Relaxed structures: Cs2MgCdBr6

Films of Cs2MgCdBr6 with (10-10) faces were cut to different thicknesses. Each has the bulk's composition, and bare surfaces. The in-plane lattice was held at the bulk's, and all atoms relaxed.

Cs2MgCdBr6 (P-3m1), relaxed in r2SCAN (VASP):
{"group": "P-3m1", "cell": {"a": 7.707, "c": 6.654}, "sites": [["Br", "6i", 0.1624, 0.3248, 0.2394], ["Cd", "1b", 0, 0, 0.5], ["Cs", "2d", "1/3", "2/3", 0.7472], ["Mg", "1a", 0, 0, 0]]}

The (10-10) surface of Cs2MgCdBr6 (P-3m1), 6.6 Å film, relaxed in r2SCAN (VASP):
10
Lattice="6.6544 0 0 0 7.7072 0 0 0 17.3784" pbc="T T F"
Br 5.055 3.854 6.56
Cs 4.958 0 6.772
Br 1.591 1.964 7.561
Br 1.591 5.743 7.561
Mg 0 3.854 8.689
Cd 3.327 3.854 8.689
Br 5.064 1.964 9.817
Br 5.064 5.743 9.817
Cs 1.696 0 10.607
Br 1.599 3.854 10.818

The (10-10) surface of Cs2MgCdBr6 (P-3m1), 6.6 Å film, relaxed in PBEsol (VASP):
10
Lattice="6.5923 0 0 0 7.583 0 0 0 17.3784" pbc="T T F"
Br 5 3.792 6.569
Cs 4.915 0 6.828
Br 1.579 1.912 7.56
Br 1.579 5.671 7.56
Mg 0 3.792 8.689
Cd 3.296 3.792 8.689
Br 5.013 1.912 9.818
Br 5.013 5.671 9.818
Cs 1.678 0 10.551
Br 1.592 3.792 10.809

The (10-10) surface of Cs2MgCdBr6 (P-3m1), 13.1 Å film, relaxed in r2SCAN (VASP):
20
Lattice="6.6544 0 0 0 7.7072 0 0 0 23.946" pbc="T T F"
Br 5.073 3.854 6.448
Cs 4.944 0 6.725
Br 1.59 1.941 7.527
Br 1.59 5.766 7.527
Cd 3.317 3.854 8.55
Mg 0.014 3.854 8.586
Br 5.059 1.997 9.734
Br 5.059 5.71 9.734
Br 1.609 3.854 10.749
Cs 1.672 0 10.867
Cs 4.982 3.854 13.079
Br 5.045 0 13.197
Br 1.595 1.856 14.212
Br 1.595 5.851 14.212
Cd 3.337 0 15.396
Mg 6.641 0 15.36
Br 5.065 1.912 16.419
Br 5.065 5.795 16.419
Cs 1.711 3.854 17.221
Br 1.581 0 17.498

The (10-10) surface of Cs2MgCdBr6 (P-3m1), 13.1 Å film, relaxed in PBEsol (VASP):
20
Lattice="6.5923 0 0 0 7.583 0 0 0 23.946" pbc="T T F"
Br 5.017 3.792 6.514
Cs 4.894 0 6.838
Br 1.577 1.883 7.591
Br 1.577 5.7 7.591
Mg 0.013 3.792 8.643
Cd 3.283 3.792 8.608
Br 5.006 1.949 9.793
Br 5.006 5.634 9.793
Br 1.599 3.792 10.796
Cs 1.643 0 10.877
Br 4.993 0 13.149
Cs 4.949 3.792 13.069
Br 1.586 1.843 14.152
Br 1.586 5.74 14.152
Cd 3.31 0 15.338
Mg 6.58 0 15.303
Br 5.015 1.908 16.355
Br 5.015 5.675 16.355
Cs 1.699 3.792 17.107
Br 1.575 0 17.432

The (10-10) surface of Cs2MgCdBr6 (P-3m1), 19.7 Å film, relaxed in r2SCAN (VASP):
30
Lattice="6.6544 0 0 0 7.7072 0 0 0 30.5135" pbc="T T F"
Br 5.068 3.854 6.388
Cs 4.94 0 6.667
Br 1.585 1.941 7.469
Br 1.585 5.766 7.469
Mg 0.009 3.854 8.526
Cd 3.312 3.854 8.492
Br 5.055 1.999 9.674
Br 5.055 5.708 9.674
Br 1.604 3.854 10.691
Cs 1.669 0 10.806
Cs 4.968 3.854 13.027
Br 5.06 0 13.09
Br 1.593 1.878 14.171
Br 1.593 5.829 14.171
Mg 0 0 15.257
Cd 3.327 0 15.257
Br 5.061 1.878 16.343
Br 5.061 5.829 16.343
Br 1.594 0 17.424
Cs 1.686 3.854 17.486
Cs 4.985 0 19.707
Br 5.05 3.854 19.822
Br 1.599 1.999 20.839
Br 1.599 5.708 20.839
Cd 3.342 3.854 22.021
Mg 6.646 3.854 21.988
Br 5.069 1.941 23.044
Br 5.069 5.766 23.044
Cs 1.715 0 23.847
Br 1.587 3.854 24.125

The (10-10) surface of Cs2MgCdBr6 (P-3m1), 19.7 Å film, relaxed in PBEsol (VASP):
30
Lattice="6.5923 0 0 0 7.583 0 0 0 30.5135" pbc="T T F"
Br 5.012 3.792 6.508
Cs 4.89 0 6.834
Br 1.571 1.883 7.586
Br 1.571 5.7 7.586
Mg 0.007 3.792 8.638
Cd 3.277 3.792 8.602
Br 5 1.95 9.788
Br 5 5.633 9.788
Br 1.593 3.792 10.792
Cs 1.639 0 10.879
Br 5.008 0 13.099
Cs 4.926 3.792 13.069
Br 1.583 1.87 14.174
Br 1.583 5.713 14.174
Mg 0 0 15.257
Cd 3.296 0 15.257
Br 5.009 1.87 16.339
Br 5.009 5.713 16.339
Br 1.584 0 17.415
Cs 1.667 3.792 17.444
Cs 4.954 0 19.635
Br 4.999 3.792 19.722
Br 1.592 1.95 20.726
Br 1.592 5.633 20.726
Cd 3.315 3.792 21.912
Mg 6.585 3.792 21.876
Br 5.021 1.883 22.927
Br 5.021 5.7 22.927
Cs 1.703 0 23.68
Br 1.581 3.792 24.006
